Computed properties of CrPd5Cu2 (I4/mmm)

CrPd5Cu2 was built from CrNi5Cu2 (I4/mmm) by replacing Ni by Pd.

We optimised the atoms and lattice with plane-wave r2SCAN, keeping the symmetry. For comparison we relaxed it with PBEsol and the machine-learned potential MACE-MPA-0.

Computing times, on virtual CPUs of a shared AMD EPYC server
Method | k-points | One run
r2SCAN | 10×10×10 | 94 s on 2 CPUs
PBEsol | 10×10×10 | 1.7 min on 1 CPU
r2SCAN (second run) | 10×10×10 | 98 s on 1 CPU
HSE06 | 8×8×8 | 70 s on 16 CPUs
MACE-MPA-0 | n/a | under 1 s on 1 CPU
PBEsol+DMFT (w2dynamics) | 10×10×10 | not given
One run is the wall time to compute the 8-atom cell from scratch, at fixed geometry with those k-points, plus any analysis of its bands, orbitals and charges, which differs between methods. DMFT's k-points and times are for primitive cells, which can have fewer atoms, and one run covers its bands and all the iterations of its loop.

r2SCAN tends to overstate a metal's moments. The density of states is a broadened average over interpolated bands, and can be 20% or more from the value at the Fermi level itself. Bulk CrPd5Cu2 was computed with parallel spins. At its relaxed geometry under PBEsol, the lower of two antiparallel starts ends about 35 meV per magnetic atom lower, so the moment, gap and stability given are not the ground state's. That test may not hold for r2SCAN, which finds much larger moments.

{"space_group": "I4/mmm (No. 139)", "abc_angstrom": [3.904, 3.904, 14.69], "angles": [90, 90, 90], "sites": [["Cr", "2a", 0, 0, 0], ["Pd", "2b", 0, 0, 0.5], ["Pd", "8g", 0, 0.5, 0.1315], ["Cu", "4e", 0, 0, 0.25]]}

At 0 K, PBEsol finds no imaginary vibration at the zone centre.

Formation energy (eV/atom): r2SCAN gives −0.128, PBEsol gives −0.074, MACE-MPA-0 gives −0.088
Spin moment per atom (μB): r2SCAN gives 0.40, PBEsol gives 0.33
Volume per atom (Å³): r2SCAN gives 13.99, PBEsol gives 13.57, MACE-MPA-0 gives 14.45
Bulk modulus (GPa): r2SCAN gives 169, PBEsol gives 188, MACE-MPA-0 gives 145
Density of states at E_F (states/eV per atom): r2SCAN gives 0.95, PBEsol gives 1.02
Shear modulus (GPa): r2SCAN gives 54, PBEsol gives 69, MACE-MPA-0 gives 54

It has no band gap in r2SCAN, and the states at the Fermi level are mainly Pd d and Cr d. Dynamical mean-field theory (PBEsol+DMFT in w2dynamics; U = 4.5 eV and J = 0.7 eV on Cr d; U = 5.1 eV and J = 0.7 eV on Pd d) describes the paramagnet at 600 K. Such results depend on U and J. The paramagnet is a metal whose carriers scatter off the localised d electrons of Cr, so no mass enhancement is given. It has unscreened d moments of up to 4.3 μB.